Relaxed structures: In2Al2O3S3

Hydrostatic pressure was applied to In2Al2O3S3. The atoms and the lattice relaxed at each pressure.

In2Al2O3S3 (R3), at 5 GPa, relaxed in PBE (VASP):
{"group": "R3", "cell": {"a": 5.712, "c": 15.198}, "sites": [["Al", "3a", 0, 0, 0.1209], ["Al", "3a", 0, 0, 0.6787], ["In", "3a", 0, 0, 0.3753], ["In", "3a", 0, 0, 0.8666], ["O", "9b", 0.0128, 0.6039, 0.41], ["S", "9b", 0.0042, 0.4012, 0.9095]]}

In2Al2O3S3 (R3), at 10 GPa, relaxed in PBE (VASP):
{"group": "R3", "cell": {"a": 5.658, "c": 14.872}, "sites": [["Al", "3a", 0, 0, 0.322], ["Al", "3a", 0, 0, 0.8792], ["In", "3a", 0, 0, 0.1313], ["In", "3a", 0, 0, 0.6192], ["O", "9b", 0.0757, 0.7302, 0.9244], ["S", "9b", 0.0711, 0.3384, 0.4251]]}

In2Al2O3S3 (R3), at 15 GPa, relaxed in PBE (VASP):
{"group": "R3", "cell": {"a": 5.612, "c": 14.59}, "sites": [["Al", "3a", 0, 0, 0.12], ["Al", "3a", 0, 0, 0.6776], ["In", "3a", 0, 0, 0.387], ["In", "3a", 0, 0, 0.8708], ["O", "9b", 0.0115, 0.6012, 0.4078], ["S", "9b", 0.0059, 0.4077, 0.9071]]}
